Relaxed structures: AgAl

In AgAl, every Al atom was replaced by Ga, In or Sn. Each began in the structure of AgAl, and the atoms and the lattice relaxed within its symmetry.

AgAl (Cmmm), unstable to distortion according to a learned potential, relaxed in PBEsol (Quantum ESPRESSO):
{"group": "Cmmm", "cell": {"a": 2.87, "b": 5.01, "c": 4.567}, "sites": [["Ag", "2c", 0, 0.5, 0.5], ["Al", "2a", 0, 0, 0]]}

AgGa (Cmmm), unstable to distortion according to a learned potential, relaxed in PBEsol (Quantum ESPRESSO) (doubtful):
{"group": "Cmmm", "cell": {"a": 2.905, "b": 5.061, "c": 4.555}, "sites": [["Ag", "2c", 0, 0.5, 0.5], ["Ga", "2a", 0, 0, 0]]}

AgGa (Cmmm), unstable to distortion according to a learned potential, relaxed in PBE (VASP):
{"group": "Cmmm", "cell": {"a": 2.957, "b": 5.176, "c": 4.716}, "sites": [["Ag", "2c", 0, 0.5, 0.5], ["Ga", "2a", 0, 0, 0]]}

AgIn (Cmmm), unstable to distortion according to a learned potential, relaxed in PBEsol (Quantum ESPRESSO):
{"group": "Cmmm", "cell": {"a": 3.09, "b": 5.453, "c": 4.756}, "sites": [["Ag", "2c", 0, 0.5, 0.5], ["In", "2a", 0, 0, 0]]}

AgIn (Cmmm), unstable to distortion according to a learned potential, relaxed in PBE (VASP):
{"group": "Cmmm", "cell": {"a": 3.158, "b": 5.692, "c": 4.883}, "sites": [["Ag", "2c", 0, 0.5, 0.5], ["In", "2a", 0, 0, 0]]}

AgSn (P4/mmm), relaxed in PBEsol (Quantum ESPRESSO):
{"group": "P4/mmm", "cell": {"a": 3.154, "c": 4.183}, "sites": [["Ag", "1d", 0.5, 0.5, 0.5], ["Sn", "1a", 0, 0, 0]]}

AgSn (started in P4/mmm), relaxed in PBE (VASP):
{"group": "Cmmm", "cell": {"a": 4.565, "b": 4.566, "c": 4.286}, "sites": [["Ag", "2c", 0, 0.5, 0.5], ["Sn", "2a", 0, 0, 0]]}

AgGa (Cmmm), held on the lattice of AgAl, relaxed in PBEsol (Quantum ESPRESSO):
{"group": "Cmmm", "cell": {"a": 2.87, "b": 5.01, "c": 4.567}, "sites": [["Ag", "2c", 0, 0.5, 0.5], ["Ga", "2a", 0, 0, 0]]}

AgGa (Cmmm), held on the lattice of AgAl, relaxed in PBE (VASP):
{"group": "Cmmm", "cell": {"a": 2.905, "b": 5.099, "c": 4.667}, "sites": [["Ag", "2c", 0, 0.5, 0.5], ["Ga", "2a", 0, 0, 0]]}
